Relaxed structures: Na2PtH4

Biaxial strain was applied to Na2PtH4 in the (001) plane. Positive strain is tensile. The atoms and the rest of the lattice relaxed, so that the only stress is the imposed one.

Na2PtH4 (I4/mmm), -1% biaxial strain in the (001) plane, relaxed in PBEsol (Quantum ESPRESSO):
{"group": "I4/mmm", "cell": {"a": 5.14, "c": 6.681}, "sites": [["H", "8h", 0.2267, 0.2267, 0], ["Na", "4d", 0, 0.5, 0.25], ["Pt", "2a", 0, 0, 0]]}

Na2PtH4 (I4/mmm), -1% biaxial strain in the (001) plane, relaxed in r2SCAN (VASP):
{"group": "I4/mmm", "cell": {"a": 5.146, "c": 6.635}, "sites": [["H", "8h", 0.226, 0.226, 0], ["Na", "4d", 0, 0.5, 0.25], ["Pt", "2a", 0, 0, 0]]}

Na2PtH4 (I4/mmm), +1% biaxial strain in the (001) plane, relaxed in PBEsol (Quantum ESPRESSO):
{"group": "I4/mmm", "cell": {"a": 5.244, "c": 6.608}, "sites": [["H", "8h", 0.2224, 0.2224, 0], ["Na", "4d", 0, 0.5, 0.25], ["Pt", "2a", 0, 0, 0]]}

Na2PtH4 (I4/mmm), +1% biaxial strain in the (001) plane, relaxed in r2SCAN (VASP):
{"group": "I4/mmm", "cell": {"a": 5.25, "c": 6.579}, "sites": [["H", "8h", 0.2217, 0.2217, 0], ["Na", "4d", 0, 0.5, 0.25], ["Pt", "2a", 0, 0, 0]]}

Na2PtH4 (I4/mmm), +2% biaxial strain in the (001) plane, relaxed in PBEsol (Quantum ESPRESSO):
{"group": "I4/mmm", "cell": {"a": 5.296, "c": 6.573}, "sites": [["H", "8h", 0.2203, 0.2203, 0], ["Na", "4d", 0, 0.5, 0.25], ["Pt", "2a", 0, 0, 0]]}

Na2PtH4 (I4/mmm), +2% biaxial strain in the (001) plane, relaxed in r2SCAN (VASP):
{"group": "I4/mmm", "cell": {"a": 5.302, "c": 6.554}, "sites": [["H", "8h", 0.2197, 0.2197, 0], ["Na", "4d", 0, 0.5, 0.25], ["Pt", "2a", 0, 0, 0]]}

Na2PtH4 (I4/mmm), +2% biaxial strain in the (001) plane, other dimensions held, relaxed in PBEsol (Quantum ESPRESSO):
{"group": "I4/mmm", "cell": {"a": 5.296, "c": 6.643}, "sites": [["H", "8h", 0.2203, 0.2203, 0], ["Na", "4d", 0, 0.5, 0.25], ["Pt", "2a", 0, 0, 0]]}

Na2PtH4 (I4/mmm), +2% biaxial strain in the (001) plane, other dimensions held, relaxed in r2SCAN (VASP):
{"group": "I4/mmm", "cell": {"a": 5.302, "c": 6.604}, "sites": [["H", "8h", 0.2197, 0.2197, 0], ["Na", "4d", 0, 0.5, 0.25], ["Pt", "2a", 0, 0, 0]]}
